Relaxed structures: La2PdO2

In La2PdO2, one La atom in 10 was replaced by Sr or Gd. All runs used one cell of 25 atoms, in which the atoms and the lattice relaxed.

La2PdO2 (I4/mmm), relaxed in PBEsol:
{"group": "I4/mmm", "cell": {"a": 3.948, "c": 12.748}, "sites": [["La", "4e", 0, 0, 0.3484], ["O", "4d", 0, 0.5, 0.25], ["Pd", "2a", 0, 0, 0]]}

La2PdO2 (I4/mmm), relaxed in HSE06:
{"group": "I4/mmm", "cell": {"a": 4.01, "c": 12.984}, "sites": [["La", "4e", 0, 0, 0.3451], ["O", "4d", 0, 0.5, 0.25], ["Pd", "2a", 0, 0, 0]]}

La2PdO2 (I4/mmm), relaxed in HISS:
{"group": "I4/mmm", "cell": {"a": 4.016, "c": 13.004}, "sites": [["La", "4e", 0, 0, 0.3446], ["O", "4d", 0, 0.5, 0.25], ["Pd", "2a", 0, 0, 0]]}

Sr substituting for La in La2PdO2 (I4/mmm), 1 in 10, relaxed in PBEsol:
25
Lattice="-8.0259 4.0184 -0.0137 -3.9972 -8.0052 0.011 6.0169 1.9818 6.5724" pbc="T T T"
Pd -3.973 -4.618 0.019
Pd -7.608 -0.505 -0.005
La -1.951 2.026 2.046
La -1.966 -6.041 2.109
La -1.996 -2.054 2.076
La -6.053 -2.009 2.097
La -5.98 1.998 2.056
O -0.003 -2.062 3.245
O -3.969 -1.994 3.249
O -1.957 -0.033 3.159
O -3.981 1.954 3.193
O -5.948 -4.02 3.282
O -2.007 -3.991 3.331
O -6.014 0.01 3.295
O 1.975 -0.033 3.27
O -0.007 1.999 3.318
O -8.004 -1.951 3.356
La -4.02 -4.004 4.52
La 0.052 -4.024 4.537
La -3.972 0.021 4.476
La 0.004 -0.025 4.482
Sr -4.012 3.969 4.545
Pd 2.222 -5.434 6.58
Pd -2.136 -1.321 6.553
Pd 1.15 2.051 6.567

Sr substituting for La in La2PdO2 (I4/mmm), 1 in 10, relaxed in HSE06:
25
Lattice="-8.1362 4.0715 -0.0007 -4.0552 -8.1173 -0.0047 6.0977 2.0258 6.6735" pbc="T T T"
Pd -4.023 -7.507 0.001
Pd -4.024 -4.65 0.005
Pd -4.861 0.09 -0.001
La -2.002 -6.121 2.139
La -6.063 2.018 2.139
La -1.994 2.055 2.12
La -2.032 -2.055 2.151
La -6.137 -2.029 2.16
O -1.993 -0.023 3.243
O -6.03 -4.073 3.317
O -0.008 -2.082 3.297
O -4.028 -2.011 3.322
O 1.995 -0.022 3.291
O -4.046 1.972 3.267
O -2.045 -4.048 3.35
O -8.125 -1.967 3.375
O -6.1 0.01 3.355
O -0.005 2.029 3.362
La -4.075 -4.075 4.536
La -4.04 0.022 4.535
La 0.009 -0.013 4.518
La 0.039 -4.085 4.558
Sr -4.072 4.039 4.587
Pd -2.05 -1.359 6.655
Pd -1.571 1.52 6.665

Gd substituting for La in La2PdO2 (I4/mmm), 1 in 10, spin-polarized, relaxed in PBEsol:
{"group": "I4", "cell": {"a": 8.819, "c": 12.788}, "sites": [["Gd", "2a", 0, 0, 0.9332], ["La", "2a", 0, 0, 0.2579], ["La", "8c", 0.1045, 0.302, 0.7517], ["La", "8c", 0.1051, 0.3034, 0.4501], ["O", "4b", 0, 0.5, 0.3496], ["O", "8c", 0.0986, 0.7997, 0.8457], ["O", "8c", 0.1015, 0.7966, 0.3573], ["Pd", "2a", 0, 0, 0.6015], ["Pd", "8c", 0.0795, 0.2429, 0.0973]]}

Gd substituting for La in La2PdO2 (I4/mmm), 1 in 10, spin-polarized, relaxed in HSE06:
{"group": "I4", "cell": {"a": 8.965, "c": 13.088}, "sites": [["Gd", "2a", 0, 0, 0.932], ["La", "2a", 0, 0, 0.26], ["La", "8c", 0.1037, 0.3012, 0.756], ["La", "8c", 0.1048, 0.3025, 0.4458], ["O", "4b", 0, 0.5, 0.3498], ["O", "8c", 0.0987, 0.8002, 0.8464], ["O", "8c", 0.1016, 0.797, 0.3562], ["Pd", "2a", 0, 0, 0.6011], ["Pd", "8c", 0.0797, 0.239, 0.0973]]}

Gd substituting for La in La2PdO2 (I4/mmm), 1 in 10, spin-polarized, relaxed in HISS:
{"group": "I4", "cell": {"a": 8.974, "c": 13.098}, "sites": [["Gd", "2a", 0, 0, 0.9321], ["La", "2a", 0, 0, 0.2601], ["La", "8c", 0.1033, 0.301, 0.7564], ["La", "8c", 0.1045, 0.3023, 0.4454], ["O", "4b", 0, 0.5, 0.3499], ["O", "8c", 0.0986, 0.8006, 0.847], ["O", "8c", 0.1015, 0.7973, 0.3556], ["Pd", "2a", 0, 0, 0.601], ["Pd", "8c", 0.0809, 0.2412, 0.0973]]}
